Relaxed structures: ZrSc3N4

One point defect at a time was put into ZrSc3N4: N vacancy (next to 4 Sc and 2 Zr); Sc vacancy; Zr vacancy. The perfect cell has 32 atoms. Its lattice was held, and the atoms relaxed.

ZrSc3N4 (Pm-3m), relaxed in LAK (VASP):
{"group": "Pm-3m", "cell": {"a": 4.556}, "sites": [["N", "1b", 0.5, 0.5, 0.5], ["N", "3d", 0, 0, 0.5], ["Sc", "3c", 0, 0.5, 0.5], ["Zr", "1a", 0, 0, 0]]}

A neutral N vacancy (next to 4 Sc and 2 Zr) in ZrSc3N4 (Pm-3m), 32-atom cell, relaxed in r2SCAN (VASP):
{"group": "I4/mmm", "cell": {"a": 9.05, "c": 9.05}, "sites": [["N", "2b", 0, 0, 0.5], ["N", "4c", 0, 0.5, 0], ["N", "8h", 0.2491, 0.2491, 0], ["N", "16n", 0, 0.2487, 0.249], ["Sc", "8f", 0.25, 0.25, 0.25], ["Sc", "8i", 0, 0.2573, 0], ["Sc", "8j", 0, 0.2515, 0.5], ["Zr", "4d", 0, 0.5, 0.25], ["Zr", "4e", 0, 0, 0.2608]]}

A neutral N vacancy (next to 4 Sc and 2 Zr) in ZrSc3N4 (Pm-3m), 32-atom cell, relaxed in PBEsol (Quantum ESPRESSO):
{"group": "I4/mmm", "cell": {"a": 8.968, "c": 8.968}, "sites": [["N", "2b", 0, 0, 0.5], ["N", "4c", 0, 0.5, 0], ["N", "8h", 0.2491, 0.2491, 0], ["N", "16n", 0, 0.2486, 0.2488], ["Sc", "8f", 0.25, 0.25, 0.25], ["Sc", "8i", 0, 0.2577, 0], ["Sc", "8j", 0, 0.2514, 0.5], ["Zr", "4d", 0, 0.5, 0.25], ["Zr", "4e", 0, 0, 0.2604]]}

A neutral Sc vacancy in ZrSc3N4 (Pm-3m), 32-atom cell, relaxed in r2SCAN (VASP):
{"group": "I4/mmm", "cell": {"a": 9.05, "c": 9.05}, "sites": [["N", "4d", 0, 0.5, 0.25], ["N", "4e", 0, 0, 0.2351], ["N", "8f", 0.25, 0.25, 0.25], ["N", "8i", 0, 0.2512, 0], ["N", "8j", 0, 0.2612, 0.5], ["Sc", "2a", 0, 0, 0], ["Sc", "4c", 0, 0.5, 0], ["Sc", "16n", 0, 0.2458, 0.25], ["Zr", "8h", 0.2426, 0.2426, 0.5]]}

A neutral Sc vacancy in ZrSc3N4 (Pm-3m), 32-atom cell, relaxed in PBEsol (Quantum ESPRESSO):
{"group": "I4/mmm", "cell": {"a": 8.968, "c": 8.968}, "sites": [["N", "4d", 0, 0.5, 0.25], ["N", "4e", 0, 0, 0.2358], ["N", "8f", 0.25, 0.25, 0.25], ["N", "8i", 0, 0.251, 0], ["N", "8j", 0, 0.2611, 0.5], ["Sc", "2a", 0, 0, 0], ["Sc", "4c", 0, 0.5, 0], ["Sc", "16n", 0, 0.246, 0.2505], ["Zr", "8h", 0.2436, 0.2436, 0.5]]}

A neutral Zr vacancy in ZrSc3N4 (Pm-3m), 32-atom cell, relaxed in r2SCAN (VASP):
{"group": "Im-3m", "cell": {"a": 9.05}, "sites": [["N", "8c", 0.25, 0.25, 0.25], ["N", "12d", 0, 0.25, 0.5], ["N", "12e", 0, 0, 0.2648], ["Sc", "24h", 0, 0.2445, 0.2445], ["Zr", "6b", 0, 0, 0.5]]}

A neutral Zr vacancy in ZrSc3N4 (Pm-3m), 32-atom cell, relaxed in PBEsol (Quantum ESPRESSO):
{"group": "Im-3m", "cell": {"a": 8.968}, "sites": [["N", "8c", 0.25, 0.25, 0.25], ["N", "12d", 0, 0.25, 0.5], ["N", "12e", 0, 0, 0.2638], ["Sc", "24h", 0, 0.2448, 0.2448], ["Zr", "6b", 0, 0, 0.5]]}

A neutral Zr vacancy in ZrSc3N4 (Pm-3m), 32-atom cell, relaxed in LAK (VASP):
{"group": "Im-3m", "cell": {"a": 9.113}, "sites": [["N", "8c", 0.25, 0.25, 0.25], ["N", "12d", 0, 0.25, 0.5], ["N", "12e", 0, 0, 0.2651], ["Sc", "24h", 0, 0.2444, 0.2444], ["Zr", "6b", 0, 0, 0.5]]}
